K4ZnCdPbSn (Cm)

This crystal was modelled from K4Zn2PbSn (Amm2) by replacing 50% of the Zn by Cd in an ordered pattern.

The geometry is from PBEsol (VASP, 450 eV cutoff) under symmetry constraints. Single-point runs followed with the hybrid HSE06 (VASP). Values from the machine-learned potential PET-OMAD-S and r2SCAN (GPAW) follow a separate relaxation.

Computing times, on virtual CPUs of a shared AMD EPYC server
Method | k-points | One run
PBEsol (VASP) | 4×4×4 | not given
r2SCAN (GPAW) | 4×4×4 | 11 min on 8 CPUs
HSE06 (VASP) | 2×2×2 | not given
HSE12s (VASP) | 2×2×2 | not given
PET-OMAD-S | n/a | under 1 s on 1 CPU
One run is the wall time to compute the 8-atom cell from scratch, at fixed geometry with those k-points, plus any analysis of its bands, orbitals and charges, which differs between methods.

Spin-orbit coupling is left out of the properties listed below, though the crystal holds Pb.

data_K4ZnCdPbSn
_symmetry_space_group_name_H-M 'Cm'
_symmetry_Int_Tables_number 8
_cell_length_a 8.379
_cell_length_b 10.85
_cell_length_c 6.314
_cell_angle_alpha 90
_cell_angle_beta 91.18
_cell_angle_gamma 90
loop_
_atom_site_label
_atom_site_fract_x
_atom_site_fract_y
_atom_site_fract_z
K1 0.4914 0.3279 0.0006
K2 0.199 0.3258 0.4994
Cd1 0.3412 0 0.2525
Zn1 0.3394 0 0.7486
Sn1 0.0797 0 0.5128
Pb1 0.6073 0 0.9862

At 0 K, PBEsol finds no imaginary vibration at the zone centre.

Band gap (eV): PBEsol gives 0.07, HSE06 gives 0.44, r2SCAN gives 0.25
Formation energy (eV/atom): PBEsol gives −0.158, PET-OMAD-S gives −0.163, r2SCAN gives −0.261
Volume per atom (Å³): PBEsol gives 35.87, PET-OMAD-S gives 35.91, r2SCAN gives 36.74
Bulk modulus (GPa): PBEsol gives 15, PET-OMAD-S gives 14
Shear modulus (GPa): PBEsol gives 8, PET-OMAD-S gives 8
Debye temperature from elasticity (K): PBEsol gives 148, PET-OMAD-S gives 146